Crystal record: ZrAgGa (P63/mmc)

This crystal was built from ZrCuGa (P63/mmc) by replacing Cu by Ag.

We optimised the atoms and lattice with plane-wave r2SCAN in our DFT code, keeping the symmetry. For comparison we relaxed it with the hybrid HSE06 (our DFT code), PBEsol (our DFT code) and the hybrid HISS+SOC (our DFT code).

Computing times, on virtual CPUs of a shared AMD EPYC server
Method | k-points | One run
r2SCAN (our DFT code) | 11×11×7 | 44 s on 1 CPU
r2SCAN (VASP) | 11×11×7 | not given
PBEsol (our DFT code) | 11×11×7 | 29 s on 1 CPU
revTPSS (VASP) | 11×11×7 | not given
OFR2 (VASP) | 11×11×7 | not given
HSE06 (our DFT code) | 9×9×6 | 40 s on 8 CPUs
HISS+SOC (our DFT code) | 9×9×6 | 2.6 min on 16 CPUs
One run is the wall time to compute the 6-atom cell from scratch, at fixed geometry with those k-points, plus any analysis of its bands, orbitals and charges, which differs between methods.

A machine-learned potential finds that this structure, once disturbed, distorts and gains at least 40 meV per atom. HSE06 tends to make a metal's bands too wide and its moments too large, so a GGA is often nearer to measurement. HISS+SOC tends to make a metal's bands too wide and its moments too large, so a GGA is often nearer to measurement. HISS is a doubly range-separated hybrid on PBE, with exact exchange only at middle range. The density of states is a broadened average over interpolated bands, and can be 20% or more from the value at the Fermi level itself.

The crystal is hexagonal (P63/mmc). Its primitive cell in extended XYZ format, in Å:
6
Lattice="4.5048 0 0 -2.2524 3.9013 0 0 0 6.2441" pbc="T T T"
Ag 0 2.601 1.561
Ag 2.252 1.3 4.683
Ga 0 2.601 4.683
Ga 2.252 1.3 1.561
Zr 0 0 0
Zr 0 0 3.122

At 0 K, PBEsol finds no imaginary vibration at the zone centre, though the machine-learned potential PET-OMat-S finds it unstable, with imaginary vibration at the zone centre (down to 49i cm⁻¹).

Property | Method and value
Formation energy (eV/atom) | r2SCAN gives −0.332, HSE06 gives −0.330, PBEsol gives −0.367
Volume per atom (Å³) | r2SCAN gives 18.29, HSE06 gives 18.38, PBEsol gives 17.76, HISS+SOC gives 18.32
Bulk modulus (GPa) | HSE06 gives 114, PBEsol gives 122
Density of states at E_F (states/eV per atom) | r2SCAN gives 0.75, HSE06 gives 0.64, PBEsol gives 0.74, HISS+SOC gives 0.62
Shear modulus (GPa) | HSE06 gives 52, PBEsol gives 58
Debye temperature from elasticity (K) | HSE06 gives 319, PBEsol gives 336

It has no band gap in r2SCAN, and the states at the Fermi level are mainly Zr d. It has none in HSE06 or HISS+SOC either.